Relaxed structures: Hf2ZrRh

In Hf2ZrRh, every Zr atom was replaced by Ti or Mn. Each began in the structure of Hf2ZrRh, and the atoms and the lattice relaxed within its symmetry.

Hf2ZrRh (P4/mmm), relaxed in LDA (ABINIT):
{"group": "P4/mmm", "cell": {"a": 3.214, "c": 7.132}, "sites": [["Hf", "2g", 0, 0, 0.281], ["Rh", "1d", 0.5, 0.5, 0.5], ["Zr", "1c", 0.5, 0.5, 0]]}

Hf2ZrRh (P4/mmm), relaxed in r2SCAN-L (VASP):
{"group": "P4/mmm", "cell": {"a": 3.279, "c": 7.384}, "sites": [["Hf", "2g", 0, 0, 0.2819], ["Rh", "1d", 0.5, 0.5, 0.5], ["Zr", "1c", 0.5, 0.5, 0]]}

Hf2ZrRh (P4/mmm), relaxed in rSCAN (VASP):
{"group": "P4/mmm", "cell": {"a": 3.267, "c": 7.351}, "sites": [["Hf", "2g", 0, 0, 0.2823], ["Rh", "1d", 0.5, 0.5, 0.5], ["Zr", "1c", 0.5, 0.5, 0]]}

Hf2TiRh (P4/mmm), unstable to distortion according to a learned potential, relaxed in PBEsol (Quantum ESPRESSO):
{"group": "P4/mmm", "cell": {"a": 3.234, "c": 6.817}, "sites": [["Hf", "2g", 0, 0, 0.2647], ["Rh", "1d", 0.5, 0.5, 0.5], ["Ti", "1c", 0.5, 0.5, 0]]}

Hf2TiRh (P4/mmm), unstable to distortion according to a learned potential, relaxed in LDA (ABINIT):
{"group": "P4/mmm", "cell": {"a": 3.191, "c": 6.718}, "sites": [["Hf", "2g", 0, 0, 0.2643], ["Rh", "1d", 0.5, 0.5, 0.5], ["Ti", "1c", 0.5, 0.5, 0]]}

Hf2TiRh (P4/mmm), unstable to distortion according to a learned potential, relaxed in r2SCAN-L (VASP):
{"group": "P4/mmm", "cell": {"a": 3.263, "c": 6.91}, "sites": [["Hf", "2g", 0, 0, 0.2647], ["Rh", "1d", 0.5, 0.5, 0.5], ["Ti", "1c", 0.5, 0.5, 0]]}

Hf2TiRh (P4/mmm), unstable to distortion according to a learned potential, relaxed in rSCAN (VASP):
{"group": "P4/mmm", "cell": {"a": 3.247, "c": 6.902}, "sites": [["Hf", "2g", 0, 0, 0.2657], ["Rh", "1d", 0.5, 0.5, 0.5], ["Ti", "1c", 0.5, 0.5, 0]]}

Hf2MnRh (P4/mmm), relaxed in LDA (ABINIT):
{"group": "P4/mmm", "cell": {"a": 3.118, "c": 6.268}, "sites": [["Hf", "2g", 0, 0, 0.2374], ["Mn", "1c", 0.5, 0.5, 0], ["Rh", "1d", 0.5, 0.5, 0.5]]}

Hf2MnRh (P4/mmm), relaxed in rSCAN (VASP):
{"group": "P4/mmm", "cell": {"a": 3.179, "c": 6.385}, "sites": [["Hf", "2g", 0, 0, 0.2371], ["Mn", "1c", 0.5, 0.5, 0], ["Rh", "1d", 0.5, 0.5, 0.5]]}

Hf2TiRh (P4/mmm), held on the lattice of Hf2ZrRh, relaxed in r2SCAN (VASP):
{"group": "P4/mmm", "cell": {"a": 3.271, "c": 7.352}, "sites": [["Hf", "2g", 0, 0, 0.2718], ["Rh", "1d", 0.5, 0.5, 0.5], ["Ti", "1c", 0.5, 0.5, 0]]}

Hf2TiRh (P4/mmm), held on the lattice of Hf2ZrRh, relaxed in PBEsol (Quantum ESPRESSO):
{"group": "P4/mmm", "cell": {"a": 3.249, "c": 7.249}, "sites": [["Hf", "2g", 0, 0, 0.2703], ["Rh", "1d", 0.5, 0.5, 0.5], ["Ti", "1c", 0.5, 0.5, 0]]}

Hf2TiRh (P4/mmm), held on the lattice of Hf2ZrRh, relaxed in LDA (ABINIT):
{"group": "P4/mmm", "cell": {"a": 3.214, "c": 7.134}, "sites": [["Hf", "2g", 0, 0, 0.2698], ["Rh", "1d", 0.5, 0.5, 0.5], ["Ti", "1c", 0.5, 0.5, 0]]}

Hf2TiRh (P4/mmm), held on the lattice of Hf2ZrRh, relaxed in r2SCAN-L (VASP):
{"group": "P4/mmm", "cell": {"a": 3.279, "c": 7.384}, "sites": [["Hf", "2g", 0, 0, 0.2705], ["Rh", "1d", 0.5, 0.5, 0.5], ["Ti", "1c", 0.5, 0.5, 0]]}

Hf2TiRh (P4/mmm), held on the lattice of Hf2ZrRh, relaxed in rSCAN (VASP):
{"group": "P4/mmm", "cell": {"a": 3.267, "c": 7.351}, "sites": [["Hf", "2g", 0, 0, 0.2715], ["Rh", "1d", 0.5, 0.5, 0.5], ["Ti", "1c", 0.5, 0.5, 0]]}
